Nb5VMo6Si4 (C2)

Nb5VMo6Si4 was modelled from V3Mo3Si2 (R32) by replacing 83.3% of the V by Nb in an ordered pattern.

Method
Our DFT code relaxed the cell in r2SCAN, with our DFT code's soft PAW datasets, plane waves to 500 eV, Gaussian smearing of 0.1 eV. A copy was also relaxed with the hybrid HSE06 (our DFT code) and the machine-learned potential PET-MAD-S 1.6.

Computing times, on virtual CPUs of a shared AMD EPYC server
Method | k-points | One run
r2SCAN (our DFT code) | 6×6×6 | 2.1 min on 2 CPUs
TASK (VASP) | 6×6×6 | not given
r2SCAN+D3(BJ) (our DFT code) | 6×6×6 | 96 s on 2 CPUs
HSE06 (our DFT code) | 6×6×6 | 2 min on 12 CPUs
PET-MAD-S 1.6 | n/a | under 1 s on 1 CPU
One run is the wall time to compute the 16-atom cell from scratch, at fixed geometry with those k-points, plus any analysis of its bands, orbitals and charges, which differs between methods.

HSE06 tends to make a metal's bands too wide and its moments too large, so a GGA is often nearer to measurement. The density of states is a broadened average over interpolated bands, and can be 20% or more from the value at the Fermi level itself.

Structure
The crystal is monoclinic (C2). Its primitive cell in extended XYZ format, in Å:
16
Lattice="4.0512 5.7374 0 -2.0015 5.7203 3.508 2.0015 -5.7203 3.508" pbc="T T T"
Si 2.01 -3.596 3.526
Si 2.058 5.023 3.49
Si 1.993 0.715 3.49
Si 2.041 9.334 3.526
Nb 3.553 2.884 2.619
Nb -0.481 5.72 2.637
Nb 0.498 2.853 2.619
Nb 4.532 0.018 2.637
Nb 2.026 2.869 5.272
V 0 0 1.76
Mo 0.51 -1.419 4.371
Mo 2.527 1.432 0.882
Mo 1.524 4.305 0.882
Mo 3.541 7.157 4.371
Mo 1.974 -1.394 1.761
Mo 2.077 7.132 1.761

Stability
At 0 K, PET-MAD-S 1.6 finds no imaginary vibration at the zone centre. Its r2SCAN energy of mixing from V3Mo3Si2 and Nb3Mo3Si2 in the R32 structure is +11 meV/atom.

Properties
Method | Formation energy (eV/atom) | Volume per atom (Å³) | Bulk modulus (GPa) | Density of states within 0.4 eV of E_F (states/eV per atom)
r2SCAN | −0.446 | 15.20 | n/a | 0.43
HSE06 | −0.486 | 15.00 | n/a | 0.31
PET-MAD-S 1.6 | −0.415 | 15.20 | 183 | n/a

It has no band gap in r2SCAN, and the states at the Fermi level are mainly Mo d and Nb d. It has none in HSE06 either.